Relaxed structures: La5Pb3

Biaxial strain was applied to La5Pb3 in the (0001) plane. Positive strain is tensile. The atoms and the rest of the lattice relaxed, so that the only stress is the imposed one.

La5Pb3 (P63/mcm), -1.2% biaxial strain in the (0001) plane, relaxed in r2SCAN (VASP):
{"group": "P6_3/mcm", "cell": {"a": 9.47, "c": 7.213}, "sites": [["La", "4d", "1/3", "2/3", 0], ["La", "6g", 0, 0.2401, 0.25], ["Pb", "6g", 0, 0.3953, 0.75]]}

La5Pb3 (P63/mcm), -1.2% biaxial strain in the (0001) plane, relaxed in PBE (VASP):
{"group": "P6_3/mcm", "cell": {"a": 9.508, "c": 7.166}, "sites": [["La", "4d", "1/3", "2/3", 0], ["La", "6g", 0, 0.2409, 0.25], ["Pb", "6g", 0, 0.3952, 0.75]]}

La5Pb3 (P63/mcm), +1.2% biaxial strain in the (0001) plane, relaxed in r2SCAN (VASP):
{"group": "P6_3/mcm", "cell": {"a": 9.7, "c": 7.06}, "sites": [["La", "4d", "1/3", "2/3", 0], ["La", "6g", 0, 0.2439, 0.25], ["Pb", "6g", 0, 0.3901, 0.75]]}

La5Pb3 (P63/mcm), +1.2% biaxial strain in the (0001) plane, relaxed in PBE (VASP):
{"group": "P6_3/mcm", "cell": {"a": 9.739, "c": 7.0}, "sites": [["La", "4d", "1/3", "2/3", 0], ["La", "6g", 0, 0.2451, 0.25], ["Pb", "6g", 0, 0.39, 0.75]]}

La5Pb3 (P63/mcm), +2.4% biaxial strain in the (0001) plane, relaxed in r2SCAN (VASP):
{"group": "P6_3/mcm", "cell": {"a": 9.815, "c": 6.988}, "sites": [["La", "4d", "1/3", "2/3", 0], ["La", "6g", 0, 0.2456, 0.25], ["Pb", "6g", 0, 0.3876, 0.75]]}

La5Pb3 (P63/mcm), +2.4% biaxial strain in the (0001) plane, relaxed in PBE (VASP):
{"group": "P6_3/mcm", "cell": {"a": 9.855, "c": 6.903}, "sites": [["La", "4d", "1/3", "2/3", 0], ["La", "6g", 0, 0.2474, 0.25], ["Pb", "6g", 0, 0.3875, 0.75]]}

La5Pb3 (P63/mcm), +2.4% biaxial strain in the (0001) plane, other dimensions held, relaxed in r2SCAN (VASP):
{"group": "P6_3/mcm", "cell": {"a": 9.815, "c": 7.133}, "sites": [["La", "4d", "1/3", "2/3", 0], ["La", "6g", 0, 0.2449, 0.25], ["Pb", "6g", 0, 0.389, 0.75]]}

La5Pb3 (P63/mcm), +2.4% biaxial strain in the (0001) plane, other dimensions held, relaxed in PBE (VASP):
{"group": "P6_3/mcm", "cell": {"a": 9.855, "c": 7.084}, "sites": [["La", "4d", "1/3", "2/3", 0], ["La", "6g", 0, 0.2465, 0.25], ["Pb", "6g", 0, 0.3888, 0.75]]}
